Hexagonal KRbS from first principles

KRbS was derived from KLiS (P63/mmc) by replacing Li by Rb.

How was it computed?
The geometry is from HSE06 (VASP, 520 eV cutoff) under symmetry constraints. Values from r2SCAN (VASP) and the machine-learned potential MACE-MPA-0 follow a separate relaxation.

Computing times, on virtual CPUs of a shared Intel Xeon server
Method | k-points | One run
HSE06 (VASP) | 5×5×3 | not given
r2SCAN (VASP) | 6×6×3 | not given
MS2 (GPAW) | 6×6×3 | 1.7 min on 2 CPUs
MN15-L (VASP) | 6×6×3 | not given
HSE03 (VASP) | 4×4×2 | not given
MACE-MPA-0 | n/a | under 1 s on 1 CPU
One run is the wall time to compute the 6-atom cell from scratch, at fixed geometry with those k-points, plus any analysis of its bands, orbitals and charges, which differs between methods. Semilocal runs correct the energies, forces and stresses of HSE06 (VASP) for a coarse k-mesh, and a single run's time leaves them out.

The cell's proportions changed by 60% as it relaxed. A machine-learned potential finds that this structure, once disturbed, distorts and gains at least 71 meV per atom. The formation energy's elemental references include the S8 molecule.

Where are the atoms?
Hexagonal, P63/mmc (No. 194), with a = 5.469 Å, c = 7.331 Å
Rb 2c (1/3, 2/3, 1/4)
S 2d (2/3, 1/3, 1/4)
K 2a (0, 0, 0)

What is known of its stability?
At 0 K, PBEsol in the program Quantum ESPRESSO finds it unstable against strain, though LDA in the program GPAW finds no imaginary vibration at the zone centre.

What does the calculation predict?
Property | HSE06 | r2SCAN | MACE-MPA-0
Band gap (eV) | 2.83 | 2.50 | n/a
Formation energy (eV/atom) | −0.978 | −1.137 | −0.918
Volume per atom (Å³) | 31.65 | 31.13 | 32.36
Harmonic-mean electron mass (m_e) | n/a | 0.318 | n/a
Harmonic-mean hole mass (m_e) | n/a | 0.81 | n/a
Highest TO phonon at Γ (cm⁻¹) | n/a | n/a | 167

In HSE06 the gap is direct; the valence edge is mainly S p; the conduction edge is mainly S s, K s and Rb s. LDA in the program GPAW disagrees on the volume per atom, giving 28.17 Å³. Local-orbital LDA in the program SIESTA disagrees on the volume per atom, giving 28.36 Å³.